Relaxed structures: Ga2AlP3

A uniaxial stress strained Ga2AlP3 along [100]. Positive strain is tensile. Indices refer to the conventional cell of the ordered crystal (I-4m2). On the cubic axes of the simpler crystal in which Al and Ga aren't told apart, [100] is of the type <110>. The atoms and the rest of the lattice relaxed, so that the only stress is the imposed one.

Ga2AlP3 (I-4m2), -0.5% uniaxial strain along [100], relaxed in PBEsol (VASP):
{"group": "Imm2", "cell": {"a": 3.835, "b": 3.855, "c": 16.368}, "sites": [["Al", "2b", 0, 0.5, 0.5001], ["Ga", "2b", 0, 0.5, 0.1671], ["Ga", "2b", 0, 0.5, 0.8331], ["P", "2a", 0, 0, 0.2499], ["P", "2a", 0, 0, 0.5836], ["P", "2a", 0, 0, 0.9162]]}

Ga2AlP3 (I-4m2), +0.5% uniaxial strain along [100], relaxed in PBEsol (VASP):
{"group": "Imm2", "cell": {"a": 3.854, "b": 3.874, "c": 16.293}, "sites": [["Al", "2b", 0, 0.5, 0.5001], ["Ga", "2b", 0, 0.5, 0.1671], ["Ga", "2b", 0, 0.5, 0.8331], ["P", "2a", 0, 0, 0.2499], ["P", "2a", 0, 0, 0.5835], ["P", "2a", 0, 0, 0.9162]]}

Ga2AlP3 (I-4m2), +1% uniaxial strain along [100], relaxed in PBEsol (VASP):
{"group": "Imm2", "cell": {"a": 3.854, "b": 3.893, "c": 16.254}, "sites": [["Al", "2a", 0, 0, 0.5002], ["Ga", "2a", 0, 0, 0.1672], ["Ga", "2a", 0, 0, 0.8333], ["P", "2b", 0, 0.5, 0.2498], ["P", "2b", 0, 0.5, 0.5834], ["P", "2b", 0, 0.5, 0.9161]]}

Ga2AlP3 (I-4m2), +1% uniaxial strain along [100], other dimensions held, relaxed in PBEsol (VASP):
{"group": "Imm2", "cell": {"a": 3.854, "b": 3.893, "c": 16.33}, "sites": [["Al", "2b", 0, 0.5, 0.5002], ["Ga", "2b", 0, 0.5, 0.1672], ["Ga", "2b", 0, 0.5, 0.8333], ["P", "2a", 0, 0, 0.2498], ["P", "2a", 0, 0, 0.5834], ["P", "2a", 0, 0, 0.9161]]}
